Relaxed structures: CuCoNi2Al4

A uniaxial stress strained CuCoNi2Al4 along [010]. Positive strain is tensile. Indices refer to the conventional cell of the ordered crystal (Pmmm). On the tetragonal axes of the simpler crystal in which Co and Ni aren't told apart, [010] is of the type <100>. The atoms and the rest of the lattice relaxed, so that the only stress is the imposed one.

CuCoNi2Al4 (Pmmm), -2% uniaxial strain along [010], relaxed in PBEsol (VASP):
{"group": "Pmmm", "cell": {"a": 2.882, "b": 5.629, "c": 5.836}, "sites": [["Al", "4v", 0.5, 0.2475, 0.2428], ["Co", "1e", 0, 0.5, 0], ["Cu", "1g", 0, 0.5, 0.5], ["Ni", "1a", 0, 0, 0], ["Ni", "1c", 0, 0, 0.5]]}

CuCoNi2Al4 (Pmmm), -1% uniaxial strain along [010], relaxed in PBEsol (VASP):
{"group": "Pmmm", "cell": {"a": 2.873, "b": 5.686, "c": 5.808}, "sites": [["Al", "4v", 0.5, 0.2474, 0.2428], ["Co", "1e", 0, 0.5, 0], ["Cu", "1g", 0, 0.5, 0.5], ["Ni", "1a", 0, 0, 0], ["Ni", "1c", 0, 0, 0.5]]}

CuCoNi2Al4 (Pmmm), +1% uniaxial strain along [010], relaxed in PBEsol (VASP):
{"group": "Pmmm", "cell": {"a": 2.852, "b": 5.759, "c": 5.801}, "sites": [["Al", "4v", 0.5, 0.2429, 0.2472], ["Co", "1c", 0, 0, 0.5], ["Cu", "1g", 0, 0.5, 0.5], ["Ni", "1a", 0, 0, 0], ["Ni", "1e", 0, 0.5, 0]]}

CuCoNi2Al4 (Pmmm), +2% uniaxial strain along [010], relaxed in PBEsol (VASP):
{"group": "Pmmm", "cell": {"a": 2.841, "b": 5.737, "c": 5.858}, "sites": [["Al", "4v", 0.5, 0.243, 0.2472], ["Co", "1c", 0, 0, 0.5], ["Cu", "1g", 0, 0.5, 0.5], ["Ni", "1a", 0, 0, 0], ["Ni", "1e", 0, 0.5, 0]]}

CuCoNi2Al4 (Pmmm), +2% uniaxial strain along [010], other dimensions held, relaxed in PBEsol (VASP):
{"group": "Pmmm", "cell": {"a": 2.863, "b": 5.782, "c": 5.858}, "sites": [["Al", "4v", 0.5, 0.2426, 0.2471], ["Co", "1c", 0, 0, 0.5], ["Cu", "1g", 0, 0.5, 0.5], ["Ni", "1a", 0, 0, 0], ["Ni", "1e", 0, 0.5, 0]]}
